Relaxed structures: K2Sn3Te5

Films of K2Sn3Te5 were cut with (010) or (100) faces. Each has the bulk's composition, and bare surfaces. Indices refer to the conventional cell of the ordered crystal (C2/m). The in-plane lattice was held at the bulk's, and all atoms relaxed.

The (010) surface of K2Sn3Te5 (C2/m), 9.0 Å film, relaxed in HSE06:
40
Lattice="14.4091 -0.1623 0 -2.2008 11.7331 0 0 0 19.7594" pbc="T T F"
Te -1.1 5.867 6.107
Sn 12.798 2.848 6.186
Sn -0.59 8.723 6.186
Te 8.768 3.986 6.479
Te 3.44 7.585 6.479
Sn 6.104 5.785 6.635
Te 1.051 1.968 6.806
Te 11.157 9.603 6.806
K 4.436 0.939 6.916
K 7.772 10.632 6.916
K 1.507 5.272 8.329
K 10.701 6.298 8.329
Sn 0 0 8.568
Te 11.873 1.407 8.694
Sn 7.699 2.805 8.692
Sn 4.509 8.766 8.692
Te 0.335 10.164 8.694
Te 5.059 4.1 8.783
Te 7.15 7.471 8.783
Te 7.205 -0.081 8.872
Te -1.1 5.867 10.888
Te 1.046 1.685 10.977
Te 11.163 9.886 10.977
Sn 12.814 2.819 11.068
Te 8.64 4.216 11.065
Te 3.568 7.355 11.065
Sn -0.606 8.752 11.068
Sn 6.104 5.785 11.192
K 4.597 0.513 11.431
K 7.611 11.058 11.431
K 1.668 4.847 12.843
K 10.54 6.724 12.843
Te 5.053 3.818 12.953
Te 7.155 7.753 12.953
Sn 0 0 13.125
Te 11.745 1.637 13.28
Te 0.463 9.934 13.28
Sn 7.715 2.775 13.573
Sn 4.493 8.795 13.573
Te 7.205 -0.081 13.652

The (010) surface of K2Sn3Te5 (C2/m), 9.0 Å film, relaxed in PBEsol:
40
Lattice="13.7732 0.0002 0 -1.9716 11.5212 0 0 0 19.7594" pbc="T T F"
Te -0.986 5.761 6.095
Sn 12.004 2.994 6.263
Sn -0.203 8.527 6.263
Te 8.583 4.072 6.434
Te 3.219 7.45 6.434
Sn 5.901 5.761 6.736
K 4.251 1.079 6.847
Te 0.96 2.015 6.758
Te 10.842 9.507 6.758
K 7.551 10.443 6.847
K 1.473 5.094 8.425
K 10.328 6.427 8.425
Sn 0 0 8.531
Te 11.144 1.506 8.725
Sn 7.605 2.82 8.684
Sn 4.197 8.702 8.684
Te 0.658 10.015 8.725
Te 6.887 0 8.827
Te 4.901 4.016 8.837
Te 6.9 7.505 8.837
Te 0.999 1.744 10.922
Te -0.986 5.761 10.933
Te 10.802 9.777 10.922
Te 8.53 4.255 11.035
Te 3.272 7.267 11.035
Sn 12.069 2.941 11.075
Sn -0.268 8.58 11.075
Sn 5.901 5.761 11.229
K 4.428 0.667 11.334
K 7.374 10.855 11.334
K 1.65 4.682 12.913
K 10.152 6.84 12.913
Sn 0 0 13.023
Te 4.941 3.746 13.001
Te 6.861 7.775 13.001
Te 11.091 1.689 13.326
Te 0.711 9.832 13.326
Sn 7.67 2.767 13.496
Sn 4.132 8.755 13.496
Te 6.887 0 13.665

The (010) surface of K2Sn3Te5 (C2/m), 9.0 Å film, relaxed in r2SCAN:
40
Lattice="14.3157 -0.2269 0 -2.2392 11.7261 0 0 0 19.7594" pbc="T T F"
Te -1.12 5.863 6.078
Sn 12.717 2.771 6.173
Sn -0.64 8.729 6.173
Te 8.649 3.9 6.443
Te 3.427 7.599 6.443
Sn 6.038 5.75 6.653
Te 1.068 2.004 6.785
Te 11.008 9.495 6.785
K 4.438 0.927 6.86
K 7.639 10.572 6.86
K 1.477 5.292 8.341
K 10.599 6.207 8.341
Sn 0 0 8.545
Te 11.732 1.349 8.675
Sn 7.614 2.776 8.718
Sn 4.462 8.723 8.718
Te 0.344 10.151 8.675
Te 4.954 4.046 8.768
Te 7.122 7.453 8.768
Te 7.158 -0.113 8.902
Te -1.12 5.863 10.857
Te 1.084 1.703 10.992
Sn 12.739 2.746 11.041
Sn -0.663 8.753 11.041
Te 10.993 9.796 10.992
Te 8.622 4.174 11.084
Te 3.455 7.325 11.084
Sn 6.038 5.75 11.214
K 4.561 0.458 11.418
K 7.515 11.042 11.418
K 1.601 4.822 12.899
K 10.476 6.677 12.899
Te 4.97 3.746 12.974
Te 7.106 7.754 12.974
Sn 0 0 13.106
Te 11.705 1.623 13.317
Te 0.372 9.877 13.317
Sn 7.637 2.752 13.586
Sn 4.439 8.747 13.586
Te 7.158 -0.113 13.682
